Relaxed structures: AuAgF6

In AuAgF6, one Ag atom in 6 was replaced by Cu, Pd or Cd. All runs used one cell of 48 atoms, in which the atoms and the lattice relaxed.

AuAgF6 (P312), relaxed in r2SCAN+D3(BJ)-ATM:
{"group": "P312", "cell": {"a": 5.09, "c": 5.157}, "sites": [["Ag", "1a", 0, 0, 0], ["Au", "1d", "1/3", "2/3", 0.5], ["F", "6l", 0.0275, 0.3583, 0.274]]}

AuAgF6 (P312), relaxed in HSE12s:
{"group": "P312", "cell": {"a": 5.392, "c": 5.208}, "sites": [["Ag", "1a", 0, 0, 0], ["Au", "1d", "1/3", "2/3", 0.5], ["F", "6l", 0.0505, 0.3827, 0.2881]]}

Cu substituting for Ag in AuAgF6 (P312), 1 in 6, relaxed in r2SCAN:
{"group": "R32", "cell": {"a": 8.852, "c": 30.189}, "sites": [["Ag", "3b", 0, 0, 0.5], ["Ag", "6c", 0, 0, 0.1712], ["Ag", "6c", 0, 0, 0.3342], ["Au", "18f", 0.0045, 0.3226, 0.0816], ["Cu", "3a", 0, 0, 0], ["F", "18f", 0.0863, 0.2051, 0.9593], ["F", "18f", 0.0891, 0.2354, 0.291], ["F", "18f", 0.0908, 0.2317, 0.4546], ["F", "18f", 0.0947, 0.5398, 0.451], ["F", "18f", 0.0984, 0.5493, 0.2875], ["F", "18f", 0.1022, 0.2207, 0.1217]]}

Cu substituting for Ag in AuAgF6 (P312), 1 in 6, relaxed in PBEsol:
{"group": "R32", "cell": {"a": 8.88, "c": 29.868}, "sites": [["Ag", "3b", 0, 0, 0.5], ["Ag", "6c", 0, 0, 0.1707], ["Ag", "6c", 0, 0, 0.3342], ["Au", "18f", 0.0042, 0.3235, 0.0818], ["Cu", "3a", 0, 0, 0], ["F", "18f", 0.0874, 0.2055, 0.9591], ["F", "18f", 0.0886, 0.2329, 0.2913], ["F", "18f", 0.0912, 0.2294, 0.455], ["F", "18f", 0.0969, 0.5392, 0.4522], ["F", "18f", 0.0995, 0.5482, 0.2884], ["F", "18f", 0.102, 0.2213, 0.1225]]}

Cu substituting for Ag in AuAgF6 (P312), 1 in 6, relaxed in r2SCAN+D3(BJ)-ATM:
{"group": "R32", "cell": {"a": 8.788, "c": 30.238}, "sites": [["Ag", "3a", 0, 0, 0], ["Ag", "6c", 0, 0, 0.1658], ["Ag", "6c", 0, 0, 0.3289], ["Au", "18f", 0.0044, 0.3229, 0.5816], ["Cu", "3b", 0, 0, 0.5], ["F", "18f", 0.0875, 0.2059, 0.4594], ["F", "18f", 0.0909, 0.2356, 0.791], ["F", "18f", 0.0924, 0.2321, 0.9548], ["F", "18f", 0.0953, 0.5415, 0.9509], ["F", "18f", 0.0988, 0.5508, 0.7874], ["F", "18f", 0.1031, 0.2208, 0.6217]]}

Cu substituting for Ag in AuAgF6 (P312), 1 in 6, relaxed in HSE12s:
{"group": "R32", "cell": {"a": 9.248, "c": 30.614}, "sites": [["Ag", "3a", 0, 0, 0], ["Ag", "6c", 0, 0, 0.1663], ["Ag", "6c", 0, 0, 0.3268], ["Au", "18f", 0.0058, 0.3208, 0.5817], ["Cu", "3b", 0, 0, 0.5], ["F", "18f", 0.0744, 0.2076, 0.4562], ["F", "18f", 0.0798, 0.5269, 0.9478], ["F", "18f", 0.0817, 0.2463, 0.7891], ["F", "18f", 0.0859, 0.2448, 0.9525], ["F", "18f", 0.092, 0.5385, 0.7843], ["F", "18f", 0.0972, 0.2267, 0.6196]]}

Cu substituting for Ag in AuAgF6 (P312), 1 in 6, relaxed in HSE06:
{"group": "R32", "cell": {"a": 9.251, "c": 30.564}, "sites": [["Ag", "3a", 0, 0, 0], ["Ag", "6c", 0, 0, 0.1661], ["Ag", "6c", 0, 0, 0.3267], ["Au", "18f", 0.0058, 0.32, 0.5815], ["Cu", "3b", 0, 0, 0.5], ["F", "18f", 0.0754, 0.2054, 0.457], ["F", "18f", 0.0806, 0.5287, 0.9482], ["F", "18f", 0.0815, 0.2449, 0.7897], ["F", "18f", 0.0861, 0.2435, 0.9527], ["F", "18f", 0.0918, 0.5402, 0.785], ["F", "18f", 0.0983, 0.2254, 0.6199]]}

Pd substituting for Ag in AuAgF6 (P312), 1 in 6, spin-polarized, relaxed in r2SCAN:
{"group": "C2", "cell": {"a": 15.523, "b": 8.651, "c": 11.434, "beta": 115.4}, "sites": [["Ag", "2b", 0, 0.1686, 0.5], ["Ag", "4c", 0.156, 0.686, 0.4993], ["Ag", "4c", 0.1792, 0.1611, 0.9912], ["Au", "4c", 0.0849, 0.3313, 0.237], ["Au", "4c", 0.0861, 0.8314, 0.7537], ["Au", "4c", 0.2483, 0.846, 0.2632], ["F", "4c", 0.0513, 0.8407, 0.3584], ["F", "4c", 0.0513, 0.3176, 0.8686], ["F", "4c", 0.0679, 0.4913, 0.3428], ["F", "4c", 0.0756, 0.6404, 0.9054], ["F", "4c", 0.076, 0.1794, 0.3513], ["F", "4c", 0.0764, 0.9896, 0.8687], ["F", "4c", 0.0784, 0.797, 0.112], ["F", "4c", 0.085, 0.3297, 0.5982], ["F", "4c", 0.0924, 0.0122, 0.5975], ["F", "4c", 0.0941, 0.6752, 0.6345], ["F", "4c", 0.0954, 0.4868, 0.1167], ["F", "4c", 0.104, 0.1744, 0.1293], ["F", "4c", 0.2208, 0.3436, 0.3436], ["F", "4c", 0.2222, 0.8247, 0.8707], ["F", "4c", 0.2304, 0.6939, 0.3782], ["F", "4c", 0.232, 0.489, 0.8532], ["F", "4c", 0.2408, 0.1805, 0.8449], ["F", "4c", 0.2411, 0.0108, 0.3758], ["Pd", "2a", 0, 0.645, 0]]}

Pd substituting for Ag in AuAgF6 (P312), 1 in 6, spin-polarized, relaxed in PBEsol (doubtful):
{"group": "C2", "cell": {"a": 15.689, "b": 8.777, "c": 11.227, "beta": 116.4}, "sites": [["Ag", "2b", 0, 0.1568, 0.5], ["Ag", "4c", 0.1637, 0.6796, 0.502], ["Ag", "4c", 0.1699, 0.1672, 0.9916], ["Au", "4c", 0.0827, 0.8281, 0.7534], ["Au", "4c", 0.087, 0.3391, 0.2413], ["Au", "4c", 0.249, 0.3401, 0.745], ["F", "4c", 0.051, 0.3279, 0.8669], ["F", "4c", 0.0552, 0.8335, 0.3625], ["F", "4c", 0.0631, 0.654, 0.8858], ["F", "4c", 0.0718, 0.9877, 0.8677], ["F", "4c", 0.0767, 0.4977, 0.3573], ["F", "4c", 0.0793, 0.1856, 0.3582], ["F", "4c", 0.0857, 0.8046, 0.1112], ["F", "4c", 0.0862, 0.313, 0.6118], ["F", "4c", 0.0898, 0.9999, 0.6151], ["F", "4c", 0.0955, 0.6756, 0.6347], ["F", "4c", 0.0959, 0.4968, 0.1173], ["F", "4c", 0.1021, 0.1846, 0.1249], ["F", "4c", 0.2196, 0.8224, 0.8718], ["F", "4c", 0.2251, 0.3418, 0.3516], ["F", "4c", 0.235, 0.4859, 0.8652], ["F", "4c", 0.2365, 0.6902, 0.3734], ["F", "4c", 0.2376, 0.1776, 0.8558], ["F", "4c", 0.2394, 0.0004, 0.367], ["Pd", "2a", 0, 0.6548, 0]]}

Pd substituting for Ag in AuAgF6 (P312), 1 in 6, spin-polarized, relaxed in r2SCAN+D3(BJ)-ATM:
{"group": "C2", "cell": {"a": 15.303, "b": 8.553, "c": 11.493, "beta": 115.1}, "sites": [["Ag", "2b", 0, 0.1706, 0.5], ["Ag", "4c", 0.1555, 0.6855, 0.4996], ["Ag", "4c", 0.181, 0.1589, 0.9928], ["Au", "4c", 0.0834, 0.3307, 0.2361], ["Au", "4c", 0.0858, 0.8328, 0.7537], ["Au", "4c", 0.248, 0.8441, 0.2639], ["F", "4c", 0.0527, 0.8431, 0.3577], ["F", "4c", 0.0541, 0.3184, 0.8699], ["F", "4c", 0.0648, 0.4931, 0.3399], ["F", "4c", 0.0726, 0.178, 0.3495], ["F", "4c", 0.0758, 0.9903, 0.8697], ["F", "4c", 0.0779, 0.7995, 0.1128], ["F", "4c", 0.0803, 0.6411, 0.9109], ["F", "4c", 0.0862, 0.335, 0.5941], ["F", "4c", 0.0932, 0.6753, 0.6344], ["F", "4c", 0.0938, 0.0125, 0.5941], ["F", "4c", 0.0956, 0.4868, 0.1171], ["F", "4c", 0.1033, 0.1714, 0.1301], ["F", "4c", 0.2204, 0.3429, 0.3434], ["F", "4c", 0.2233, 0.8262, 0.8699], ["F", "4c", 0.2299, 0.6902, 0.3784], ["F", "4c", 0.2312, 0.488, 0.8519], ["F", "4c", 0.2396, 0.1768, 0.8425], ["F", "4c", 0.2397, 0.0105, 0.3756], ["Pd", "2a", 0, 0.6459, 0]]}

Cd substituting for Ag in AuAgF6 (P312), 1 in 6, relaxed in r2SCAN:
{"group": "R32", "cell": {"a": 8.899, "c": 30.677}, "sites": [["Ag", "3a", 0, 0, 0], ["Ag", "6c", 0, 0, 0.1667], ["Ag", "6c", 0, 0, 0.3328], ["Au", "18f", 0.0001, 0.3309, 0.5828], ["Cd", "3b", 0, 0, 0.5], ["F", "18f", 0.0933, 0.2254, 0.9546], ["F", "18f", 0.0987, 0.23, 0.7882], ["F", "18f", 0.0991, 0.2252, 0.6204], ["F", "18f", 0.0997, 0.2303, 0.2877], ["F", "18f", 0.101, 0.5369, 0.7886], ["F", "18f", 0.1035, 0.5425, 0.1227]]}

Cd substituting for Ag in AuAgF6 (P312), 1 in 6, relaxed in PBEsol:
{"group": "R32", "cell": {"a": 8.947, "c": 30.252}, "sites": [["Ag", "3b", 0, 0, 0.5], ["Ag", "6c", 0, 0, 0.1669], ["Ag", "6c", 0, 0, 0.3334], ["Au", "18f", 0.0002, 0.3319, 0.9171], ["Cd", "3a", 0, 0, 0], ["F", "18f", 0.0938, 0.2248, 0.455], ["F", "18f", 0.0976, 0.2279, 0.2888], ["F", "18f", 0.0977, 0.2281, 0.7886], ["F", "18f", 0.0979, 0.225, 0.1213], ["F", "18f", 0.1003, 0.2304, 0.6226], ["F", "18f", 0.1032, 0.542, 0.6227]]}

Cd substituting for Ag in AuAgF6 (P312), 1 in 6, relaxed in r2SCAN+D3(BJ)-ATM:
{"group": "R32", "cell": {"a": 8.829, "c": 30.752}, "sites": [["Ag", "3b", 0, 0, 0.5], ["Ag", "6c", 0, 0, 0.1671], ["Ag", "6c", 0, 0, 0.3333], ["Au", "18f", 0, 0.331, 0.0828], ["Cd", "3a", 0, 0, 0], ["F", "18f", 0.0948, 0.2256, 0.4546], ["F", "18f", 0.1002, 0.23, 0.2881], ["F", "18f", 0.1005, 0.2253, 0.1204], ["F", "18f", 0.101, 0.2303, 0.7877], ["F", "18f", 0.1012, 0.538, 0.2886], ["F", "18f", 0.1028, 0.5437, 0.6227]]}

Cd substituting for Ag in AuAgF6 (P312), 1 in 6, relaxed in HSE06:
{"group": "R32", "cell": {"a": 9.292, "c": 30.87}, "sites": [["Ag", "3b", 0, 0, 0.5], ["Ag", "6c", 0, 0, 0.1699], ["Ag", "6c", 0, 0, 0.3331], ["Au", "18f", 0.0042, 0.3269, 0.0823], ["Cd", "3a", 0, 0, 0], ["F", "18f", 0.0842, 0.2329, 0.4528], ["F", "18f", 0.0885, 0.5238, 0.4509], ["F", "18f", 0.0894, 0.2219, 0.9558], ["F", "18f", 0.0902, 0.2421, 0.2874], ["F", "18f", 0.0918, 0.5321, 0.2865], ["F", "18f", 0.0971, 0.2282, 0.1187]]}
